Crystal record: SnC3Si2N8 (Imm2)

SnC3Si2N8 was built from SnGe3Si2N8 (Imm2; itself made from Ge3N4 by substitution) by replacing Ge by C.

How was it computed?
We optimised the atoms and lattice with plane-wave PBEsol in VASP, keeping the symmetry. We then ran r2SCAN (VASP) on the result. For comparison we relaxed it with the machine-learned potential PET-MAD-S 1.6.

Computing times, on virtual CPUs of a shared server
Method | k-points | One run
PBEsol (VASP) | 7×7×7 | 3.1 min on 1 CPU
r2SCAN (VASP) | 7×7×7 | 3.9 min on 2 CPUs
PET-MAD-S 1.6 | n/a | under 1 s on 1 CPU
One run is the wall time to compute the 14-atom cell from scratch, at fixed geometry with those k-points, plus any analysis of its bands, orbitals and charges, which differs between methods.

A machine-learned potential finds that this structure, once disturbed, distorts and gains at least 581 meV per atom. The formation energy's elemental references include diamond-cubic C.

Where are the atoms?
data_SnC3Si2N8
_symmetry_space_group_name_H-M 'Imm2'
_symmetry_Int_Tables_number 44
_cell_length_a 5.114
_cell_length_b 5.869
_cell_length_c 7.911
_cell_angle_alpha 90
_cell_angle_beta 90
_cell_angle_gamma 90
loop_
_atom_site_label
_atom_site_fract_x
_atom_site_fract_y
_atom_site_fract_z
N1 0 0.1965 0.8881
N2 0.2434 0 0.5836
N3 0 0.3188 0.3558
N4 0.2359 0 0.0964
Si1 0 0.2442 0.1155
C1 0.2921 0 0.9085
C2 0 0 0.5715
Sn1 0.5 0 0.2829

What does the calculation predict?
Property | Method and value
Band gap (eV) | PBEsol gives 0.67, r2SCAN gives 0.89
Formation energy (eV/atom) | PBEsol gives 0.444, PET-MAD-S 1.6 gives 0.541
Volume per atom (Å³) | PBEsol gives 8.48, PET-MAD-S 1.6 gives 8.52

In PBEsol the gap is indirect; the valence edge is mainly N p.

What is known of its stability?
At 0 K, PET-MAD-S 1.6 finds it unstable, with imaginary vibration at the zone centre (down to 613i cm⁻¹). In PBEsol it is unstable against its elements.